Relaxed structures: MnFe3Co

In MnFe3Co, every Fe atom was replaced by Cr, Ni or Ru. Each began in the structure of MnFe3Co, and the atoms and the lattice relaxed within its symmetry.

MnCr3Co (I4mm), spin-polarized, relaxed in PBEsol:
{"group": "I4mm", "cell": {"a": 2.815, "c": 13.826}, "sites": [["Co", "2a", 0, 0, 0.4006], ["Cr", "2a", 0, 0, 0.0035], ["Cr", "2a", 0, 0, 0.2034], ["Cr", "2a", 0, 0, 0.796], ["Mn", "2a", 0, 0, 0.5964]]}

MnRu3Co (I4mm), spin-polarized, not the ground state, relaxed in PBEsol:
{"group": "I4mm", "cell": {"a": 2.599, "c": 18.052}, "sites": [["Co", "2a", 0, 0, 0.401], ["Mn", "2a", 0, 0, 0.5975], ["Ru", "2a", 0, 0, 0.0009], ["Ru", "2a", 0, 0, 0.197], ["Ru", "2a", 0, 0, 0.8037]]}

MnRu3Co (I4mm), held on the lattice of MnFe3Co, spin-polarized, relaxed in r2SCAN:
{"group": "I4mm", "cell": {"a": 2.822, "c": 14.372}, "sites": [["Co", "2a", 0, 0, 0.4012], ["Mn", "2a", 0, 0, 0.5955], ["Ru", "2a", 0, 0, 0.0005], ["Ru", "2a", 0, 0, 0.1956], ["Ru", "2a", 0, 0, 0.8073]]}

MnRu3Co (I4mm), held on the lattice of MnFe3Co, spin-polarized, relaxed in PBEsol:
{"group": "I4mm", "cell": {"a": 2.777, "c": 14.072}, "sites": [["Co", "2a", 0, 0, 0.4024], ["Mn", "2a", 0, 0, 0.5947], ["Ru", "2a", 0, 0, 0.1939], ["Ru", "2a", 0, 0, 0.8097], ["Ru", "2a", 0, 0, 0.9992]]}
